Relaxed structures: Ta2As3P

A uniaxial stress strained Ta2As3P along [001]. Positive strain is tensile. Indices refer to the conventional cell of the ordered crystal (Cm). The atoms and the rest of the lattice relaxed, so that the only stress is the imposed one.

Ta2As3P (Cm), relaxed in PBEsol:
{"group": "Cm", "cell": {"a": 9.204, "b": 3.332, "c": 7.697, "beta": 119.22}, "sites": [["As", "2a", 0.096, 0.5, 0.8927], ["As", "2a", 0.1399, 0, 0.5278], ["As", "2a", 0.3589, 0.5, 0.4735], ["P", "2a", 0.4057, 0, 0.1029], ["Ta", "2a", 0.1553, 0, 0.1934], ["Ta", "2a", 0.3442, 0.5, 0.8096]]}

Ta2As3P (Cm), -2% uniaxial strain along [001], relaxed in PBEsol:
{"group": "Cm", "cell": {"a": 9.198, "b": 3.345, "c": 7.543, "beta": 118.64}, "sites": [["As", "2a", 0.0939, 0.5, 0.889], ["As", "2a", 0.1402, 0, 0.5298], ["As", "2a", 0.3592, 0.5, 0.4715], ["P", "2a", 0.407, 0, 0.1064], ["Ta", "2a", 0.1556, 0, 0.1928], ["Ta", "2a", 0.3442, 0.5, 0.8105]]}

Ta2As3P (Cm), -1% uniaxial strain along [001], relaxed in PBEsol:
{"group": "Cm", "cell": {"a": 9.201, "b": 3.338, "c": 7.62, "beta": 118.93}, "sites": [["As", "2a", 0.095, 0.5, 0.8909], ["As", "2a", 0.14, 0, 0.5288], ["As", "2a", 0.359, 0.5, 0.4725], ["P", "2a", 0.4063, 0, 0.1046], ["Ta", "2a", 0.1554, 0, 0.1931], ["Ta", "2a", 0.3442, 0.5, 0.81]]}

Ta2As3P (Cm), +1% uniaxial strain along [001], relaxed in PBEsol:
{"group": "Cm", "cell": {"a": 9.208, "b": 3.325, "c": 7.774, "beta": 119.52}, "sites": [["As", "2a", 0.0969, 0.5, 0.8945], ["As", "2a", 0.1397, 0, 0.5269], ["As", "2a", 0.3588, 0.5, 0.4745], ["P", "2a", 0.4052, 0, 0.1013], ["Ta", "2a", 0.1551, 0, 0.1935], ["Ta", "2a", 0.3442, 0.5, 0.8092]]}

Ta2As3P (Cm), +2% uniaxial strain along [001], relaxed in PBEsol:
{"group": "Cm", "cell": {"a": 9.213, "b": 3.32, "c": 7.851, "beta": 119.81}, "sites": [["As", "2a", 0.0977, 0.5, 0.8961], ["As", "2a", 0.1396, 0, 0.5259], ["As", "2a", 0.3587, 0.5, 0.4755], ["P", "2a", 0.4048, 0, 0.0999], ["Ta", "2a", 0.155, 0, 0.1937], ["Ta", "2a", 0.3442, 0.5, 0.809]]}

Ta2As3P (Cm), +2% uniaxial strain along [001], other dimensions held, relaxed in PBEsol:
{"group": "Cm", "cell": {"a": 9.248, "b": 3.332, "c": 7.851, "beta": 119.71}, "sites": [["As", "2a", 0.0975, 0.5, 0.8961], ["As", "2a", 0.1397, 0, 0.5264], ["As", "2a", 0.3586, 0.5, 0.475], ["P", "2a", 0.405, 0, 0.0998], ["Ta", "2a", 0.1549, 0, 0.1936], ["Ta", "2a", 0.3443, 0.5, 0.8091]]}
